Crystal record: Mn3Ni5 (Im-3m)

This crystal was derived from Mn3Fe5 (Im-3m; itself made from Fe5Co3 by substitution) by replacing Fe by Ni.

How was it computed?
We optimised the atoms and lattice with plane-wave PBEsol in Quantum ESPRESSO, keeping the symmetry. We then ran rSCAN (VASP) on the result. For comparison we relaxed it with the machine-learned potential PET-OMat-S and PBE (VASP).

Computing times, on virtual CPUs of a shared server
Method | k-points | One run
PBEsol (Quantum ESPRESSO) | 9×9×9 | 2.8 min on 8 CPUs
PBE (VASP) | 9×9×9 | not given
rSCAN (VASP) | 9×9×9 | not given
PET-OMat-S | n/a | under 1 s on 1 CPU
One run is the wall time to compute the 8-atom cell from scratch, at fixed geometry with those k-points, plus any analysis of its bands, orbitals and charges, which differs between methods.

A machine-learned potential finds that this structure, once disturbed, distorts and gains at least 26 meV per atom. The density of states is a broadened average over interpolated bands, and can be 20% or more from the value at the Fermi level itself. The formation energy's elemental references include antiferromagnetic fcc Mn. The spins were started parallel, and another order may lie lower.

Where are the atoms?
Cubic, Im-3m (No. 229), with a = 5.667 Å
Mn 6b (0, 0, 1/2)
Ni 2a (0, 0, 0), 8c (1/4, 1/4, 1/4)

What is known of its stability?
At 0 K, PET-OMat-S finds it unstable against strain. In PBEsol it is unstable against its elements.

What does the calculation predict?
Property | Method and value
Formation energy (eV/atom) | PBEsol gives 0.026, PET-OMat-S gives −0.034, PBE gives −0.035
Spin moment per atom (μB) | PBEsol gives 1.74, rSCAN gives 1.82, PBE gives 1.75
Volume per atom (Å³) | PBEsol gives 11.37, PET-OMat-S gives 11.83, PBE gives 11.96
Density of states at E_F (states/eV per atom) | PBEsol gives 0.86, rSCAN gives 0.73, PBE gives 0.82

It has no band gap in PBEsol, and the states at the Fermi level are mainly Ni d and Mn d. In GPAW, PBEsol gives a density of states at E_F of 0.93 states/eV per atom. Local-orbital PBE in the program CP2K has no result, as it didn't converge within the allowed steps.